Relaxed structures: Yb4Bi3

One point defect at a time was put into Yb4Bi3: Yb vacancy; C interstitial. The perfect cell has 28 atoms. Its lattice was held, and the atoms relaxed.

Yb4Bi3 (I-43d), relaxed in r2SCAN:
{"group": "I-43d", "cell": {"a": 9.494}, "sites": [["Bi", "12b", 0, 0.25, 0.875], ["Yb", "16c", 0.0732, 0.4268, 0.5733]]}

A neutral Yb vacancy in Yb4Bi3 (I-43d), 28-atom cell, relaxed in r2SCAN:
{"group": "R3", "cell": {"a": 13.426, "c": 16.443}, "sites": [["Bi", "9b", 0.1625, 0.45, 0.2027], ["Bi", "9b", 0.1661, 0.707, 0.9575], ["Bi", "9b", 0.1667, 0.4577, 0.7063], ["Bi", "9b", 0.1684, 0.7139, 0.4645], ["Yb", "3a", 0, 0, 0.1755], ["Yb", "3a", 0, 0, 0.4299], ["Yb", "3a", 0, 0, 0.9217], ["Yb", "9b", 0.0478, 0.4504, 0.0241], ["Yb", "9b", 0.049, 0.453, 0.5237], ["Yb", "9b", 0.0492, 0.603, 0.7725], ["Yb", "9b", 0.0627, 0.8024, 0.6143]]}

A neutral Yb vacancy in Yb4Bi3 (I-43d), 28-atom cell, relaxed in PBEsol:
{"group": "R3", "cell": {"a": 13.258, "c": 16.238}, "sites": [["Bi", "9b", 0.1626, 0.4504, 0.2025], ["Bi", "9b", 0.1655, 0.7066, 0.9573], ["Bi", "9b", 0.1662, 0.4577, 0.7065], ["Bi", "9b", 0.1703, 0.7144, 0.4644], ["Yb", "3a", 0, 0, 0.1745], ["Yb", "3a", 0, 0, 0.4283], ["Yb", "3a", 0, 0, 0.9226], ["Yb", "9b", 0.0481, 0.4497, 0.0241], ["Yb", "9b", 0.0493, 0.4529, 0.5241], ["Yb", "9b", 0.0497, 0.6044, 0.7727], ["Yb", "9b", 0.062, 0.8014, 0.6146]]}

A neutral C interstitial in Yb4Bi3 (I-43d), 28-atom cell, relaxed in r2SCAN:
29
Lattice="0 0 -9.4936 9.4936 0 0 0 -9.4936 0" pbc="T T T"
Yb 5.404 -1.046 -8.903
Bi 4.772 -7.559 -8.647
Yb 4.36 -4.493 -8.426
Yb 1.58 -7.827 -7.921
Yb 7.641 -6.424 -7.858
Bi 8.254 -0.026 -7.208
Bi 1.201 -4.784 -7.131
C 5.445 -6.137 -6.834
Yb 7.774 -3.109 -6.493
Yb 1.668 -1.688 -6.509
Bi 4.739 -2.276 -5.924
Yb 5.378 -8.513 -5.667
Yb 3.949 -5.312 -5.256
Bi 2.294 -8.308 -4.859
Bi 7.131 -5.881 -4.777
Yb 8.721 -8.836 -4.149
Yb 0.697 -5.45 -4.057
Bi 9.47 -2.394 -3.628
Yb 6.401 -3.052 -3.114
Yb 3.038 -1.69 -3.132
Bi 5.847 -0.006 -2.499
Bi 3.588 -4.716 -2.191
Yb 2.955 -7.825 -1.848
Yb 6.386 -6.476 -1.787
Bi 9.418 -7.117 -1.277
Yb 8.742 -0.71 -0.778
Yb 0.803 -4.068 -0.676
Bi 7.186 -3.646 -0.099
Bi 2.307 -1.168 -0.074

A neutral C interstitial in Yb4Bi3 (I-43d), 28-atom cell, relaxed in PBEsol:
29
Lattice="0 0 -9.3751 9.3751 0 0 0 -9.3751 0" pbc="T T T"
Yb 5.351 -1.036 -8.791
Bi 4.716 -7.457 -8.528
Yb 4.309 -4.42 -8.311
Yb 1.56 -7.738 -7.834
Yb 7.58 -6.346 -7.777
Bi 8.143 -0.035 -7.118
Bi 1.171 -4.727 -7.045
C 5.436 -6.029 -6.723
Yb 7.666 -3.092 -6.421
Yb 1.631 -1.664 -6.421
Bi 4.677 -2.232 -5.844
Yb 5.322 -8.4 -5.587
Yb 3.876 -5.248 -5.194
Bi 2.265 -8.209 -4.805
Bi 7.035 -5.805 -4.723
Yb 8.603 -8.718 -4.091
Yb 0.694 -5.39 -3.998
Bi 9.342 -2.367 -3.588
Yb 6.304 -3.019 -3.086
Yb 2.993 -1.667 -3.099
Bi 5.764 -0.005 -2.46
Bi 3.55 -4.651 -2.151
Yb 2.921 -7.731 -1.821
Yb 6.294 -6.384 -1.761
Bi 9.294 -7.035 -1.261
Yb 8.627 -0.712 -0.777
Yb 0.799 -4.021 -0.682
Bi 7.104 -3.607 -0.117
Bi 2.287 -1.164 -0.067
